Cubic V3Al2C from first principles

The starting structure is that of Mo3Al2C (P4132), with Mo replaced by V.

VASP relaxed the atoms and the lattice in PBE, with PBE PAW potentials (C, Al, V_pv), a 520 eV cutoff, Gaussian smearing of 0.1 eV and 4×4×4 k-points along the computed cell's own vectors. The spins are collinear and spin–orbit coupling is left out, so no moment has an orbital part. An atom's moment is the part within a sphere round it, so the atoms' moments needn't add up to the cell's.

Computing times, on virtual CPUs of a shared Intel Xeon server
Method | k-points | Work | Runs | Total CPU time
PBE (VASP) | 4×4×4 | 1 cell of 24 atoms, relaxed | 4 | 1.9 h
A total includes any relaxation, mostly from another method's geometry, and further runs for band edges, spin states, other properties or references, whose cells and meshes can differ.

The PBE formation energy is against the pure elements, each relaxed by the same method, and has no fitted corrections. In a test on known compounds, such values lay typically 0.05 eV per atom from measured enthalpies, and over 0.18 in one case of ten. It doesn't show whether the crystal is stable against other compounds.

The crystal is cubic, P4132 (No. 213), with a = 6.673 Å. These and the sites are of the conventional cell, and the computed one has 24 atoms.

Element | Site | Position | Spin moment in PBE (μB)
C | 4a | 0.3750, 0.3750, 0.3750 | 0.00
Al | 8c | 0.0678, 0.0678, 0.0678 | 0.00
V | 12d | 0.1250, 0.2069, 0.4569 | 0.00

Property | Method and value
Net spin moment of the 24-atom cell | PBE gives 0.00 μB
Formation energy | PBE gives −0.397 eV/atom
Volume | PBE gives 12.38 Å³ per atom

In PBE the state given has no atom with a moment of 0.1 μB or more, and no gap or one of under 0.1 eV. Its spins started with sizes of 2.5 μB on V. The crystal was first relaxed from a start with parallel spins, and two other patterns of signs were then tried at that geometry. Both ended with much the same moments as the first. An order that wasn't tried may lie lower. The relaxation kept the symmetry of the atoms and their starting spins. Any distortions of under 0.02 Å were then averaged out.